Relaxed structures: MgTi2Nb

Films of MgTi2Nb with (110) faces were cut to different thicknesses. Each has the bulk's composition, and bare surfaces. The in-plane lattice was held at the bulk's, and all atoms relaxed.

MgTi2Nb (P4/mmm), relaxed in PBEsol:
{"group": "P4/mmm", "cell": {"a": 3.297, "c": 6.614}, "sites": [["Mg", "1a", 0, 0, 0], ["Nb", "1b", 0, 0, 0.5], ["Ti", "2h", 0.5, 0.5, 0.2815]]}

MgTi2Nb (P4/mmm), relaxed in r2SCAN+SOC:
{"group": "P4/mmm", "cell": {"a": 3.313, "c": 6.774}, "sites": [["Mg", "1a", 0, 0, 0], ["Nb", "1b", 0, 0, 0.5], ["Ti", "2h", 0.5, 0.5, 0.2819]]}

The (110) surface of MgTi2Nb (P4/mmm), 4.7 Å film, relaxed in r2SCAN:
8
Lattice="6.7762 0 0 0 4.6849 0 0 0 15.3315" pbc="T T F"
Mg 0 2.342 5.807
Nb 3.388 2.342 6.655
Ti 1.506 0 6.989
Ti 5.271 0 6.989
Ti 1.506 2.342 8.343
Ti 5.271 2.342 8.343
Nb 3.388 0 8.676
Mg 0 0 9.525

The (110) surface of MgTi2Nb (P4/mmm), 4.7 Å film, relaxed in PBEsol:
8
Lattice="6.6138 0 0 0 4.663 0 0 0 15.3315" pbc="T T F"
Mg 0 2.332 5.8
Nb 3.307 2.332 6.677
Ti 1.468 0 6.975
Ti 5.146 0 6.975
Ti 1.468 2.332 8.356
Ti 5.146 2.332 8.356
Nb 3.307 0 8.655
Mg 0 0 9.532

The (110) surface of MgTi2Nb (P4/mmm), 4.7 Å film, relaxed in r2SCAN+SOC:
8
Lattice="6.7763 0 0 0 4.6848 0 0 0 15.3315" pbc="T T F"
Mg 0 2.342 5.807
Nb 3.388 2.342 6.655
Ti 1.506 0 6.988
Ti 5.271 0 6.988
Ti 1.506 2.342 8.343
Ti 5.271 2.342 8.343
Nb 3.388 0 8.677
Mg 0 0 9.525

The (110) surface of MgTi2Nb (P4/mmm), 7.0 Å film, relaxed in r2SCAN:
12
Lattice="6.7762 0 0 0 4.6849 0 0 0 17.663" pbc="T T F"
Mg 0 2.342 6.498
Ti 1.981 0 6.558
Ti 4.795 0 6.558
Nb 3.388 2.342 6.611
Mg 0 0 8.832
Nb 3.388 0 8.832
Ti 1.918 2.342 8.832
Ti 4.858 2.342 8.832
Ti 1.981 0 11.105
Ti 4.795 0 11.105
Nb 3.388 2.342 11.052
Mg 0 2.342 11.165

The (110) surface of MgTi2Nb (P4/mmm), 7.0 Å film, relaxed in PBEsol:
12
Lattice="6.6138 0 0 0 4.663 0 0 0 17.663" pbc="T T F"
Ti 1.936 0 6.547
Ti 4.678 0 6.547
Mg 0 2.332 6.464
Nb 3.307 2.332 6.651
Mg 0 0 8.832
Nb 3.307 0 8.832
Ti 1.858 2.332 8.832
Ti 4.756 2.332 8.832
Nb 3.307 2.332 11.012
Ti 1.936 0 11.116
Ti 4.678 0 11.116
Mg 0 2.332 11.199

The (110) surface of MgTi2Nb (P4/mmm), 7.0 Å film, relaxed in r2SCAN+SOC:
12
Lattice="6.7763 0 0 0 4.6848 0 0 0 17.663" pbc="T T F"
Mg 0 2.342 6.498
Ti 1.98 0 6.559
Ti 4.796 0 6.559
Nb 3.388 2.342 6.611
Mg 0 0 8.832
Nb 3.388 0 8.832
Ti 1.917 2.342 8.832
Ti 4.859 2.342 8.832
Ti 1.98 0 11.104
Ti 4.796 0 11.104
Nb 3.388 2.342 11.052
Mg 0 2.342 11.165

The (110) surface of MgTi2Nb (P4/mmm), 9.3 Å film, relaxed in r2SCAN:
16
Lattice="6.7762 0 0 0 4.6849 0 0 0 19.9945" pbc="T T F"
Mg 0 2.342 6.458
Ti 1.991 0 6.572
Ti 4.785 0 6.572
Nb 3.388 2.342 6.626
Mg 0 0 8.797
Ti 1.89 2.342 8.821
Ti 4.886 2.342 8.821
Nb 3.388 0 8.856
Nb 3.388 2.342 11.139
Ti 1.89 0 11.174
Ti 4.886 0 11.174
Mg 0 2.342 11.198
Nb 3.388 0 13.368
Ti 1.991 2.342 13.422
Ti 4.785 2.342 13.422
Mg 0 0 13.536

The (110) surface of MgTi2Nb (P4/mmm), 9.3 Å film, relaxed in PBEsol:
16
Lattice="6.6138 0 0 0 4.663 0 0 0 19.9945" pbc="T T F"
Mg 0 2.332 6.438
Ti 1.945 0 6.552
Ti 4.669 0 6.552
Nb 3.307 2.332 6.66
Mg 0 0 8.79
Ti 1.848 2.332 8.825
Ti 4.766 2.332 8.825
Nb 3.307 0 8.852
Nb 3.307 2.332 11.142
Ti 1.848 0 11.169
Ti 4.766 0 11.169
Mg 0 2.332 11.205
Nb 3.307 0 13.335
Ti 1.945 2.332 13.443
Ti 4.669 2.332 13.443
Mg 0 0 13.557

The (110) surface of MgTi2Nb (P4/mmm), 9.3 Å film, relaxed in r2SCAN+SOC:
16
Lattice="6.7763 0 0 0 4.6848 0 0 0 19.9945" pbc="T T F"
Mg 0 2.342 6.458
Ti 1.991 0 6.572
Ti 4.786 0 6.572
Nb 3.388 2.342 6.627
Mg 0 0 8.796
Ti 1.889 2.342 8.821
Ti 4.887 2.342 8.821
Nb 3.388 0 8.856
Nb 3.388 2.342 11.139
Ti 1.889 0 11.173
Ti 4.887 0 11.173
Mg 0 2.342 11.198
Nb 3.388 0 13.368
Ti 1.991 2.342 13.423
Ti 4.786 2.342 13.423
Mg 0 0 13.536

The (110) surface of MgTi2Nb (P4/mmm), 11.7 Å film, relaxed in r2SCAN:
20
Lattice="6.7762 0 0 0 4.6849 0 0 0 22.326" pbc="T T F"
Mg 0 2.342 6.469
Ti 1.998 0 6.553
Ti 4.779 0 6.553
Nb 3.388 2.342 6.621
Mg 0 0 8.789
Ti 1.908 2.342 8.821
Ti 4.868 2.342 8.821
Nb 3.388 0 8.851
Ti 1.892 0 11.163
Ti 4.885 0 11.163
Mg 0 2.342 11.163
Nb 3.388 2.342 11.163
Mg 0 0 13.537
Nb 3.388 0 13.475
Ti 1.908 2.342 13.505
Ti 4.868 2.342 13.505
Nb 3.388 2.342 15.705
Ti 1.998 0 15.773
Ti 4.779 0 15.773
Mg 0 2.342 15.857

The (110) surface of MgTi2Nb (P4/mmm), 11.7 Å film, relaxed in PBEsol:
20
Lattice="6.6138 0 0 0 4.663 0 0 0 22.326" pbc="T T F"
Mg 0 2.332 6.438
Ti 1.945 0 6.559
Ti 4.669 0 6.559
Nb 3.307 2.332 6.659
Mg 0 0 8.796
Ti 1.853 2.332 8.824
Ti 4.761 2.332 8.824
Nb 3.307 0 8.856
Ti 1.85 0 11.163
Ti 4.763 0 11.163
Mg 0 2.332 11.163
Nb 3.307 2.332 11.163
Mg 0 0 13.53
Nb 3.307 0 13.47
Ti 1.853 2.332 13.502
Ti 4.761 2.332 13.502
Nb 3.307 2.332 15.667
Ti 1.945 0 15.767
Ti 4.669 0 15.767
Mg 0 2.332 15.888

The (110) surface of MgTi2Nb (P4/mmm), 11.7 Å film, relaxed in r2SCAN+SOC:
20
Lattice="6.7763 0 0 0 4.6848 0 0 0 22.326" pbc="T T F"
Mg 0 2.342 6.469
Ti 1.997 0 6.552
Ti 4.779 0 6.552
Nb 3.388 2.342 6.622
Mg 0 0 8.789
Ti 1.907 2.342 8.821
Ti 4.869 2.342 8.821
Nb 3.388 0 8.851
Ti 1.891 0 11.163
Ti 4.885 0 11.163
Mg 0 2.342 11.163
Nb 3.388 2.342 11.163
Mg 0 0 13.537
Nb 3.388 0 13.475
Ti 1.907 2.342 13.505
Ti 4.869 2.342 13.505
Nb 3.388 2.342 15.704
Ti 1.997 0 15.774
Ti 4.779 0 15.774
Mg 0 2.342 15.857
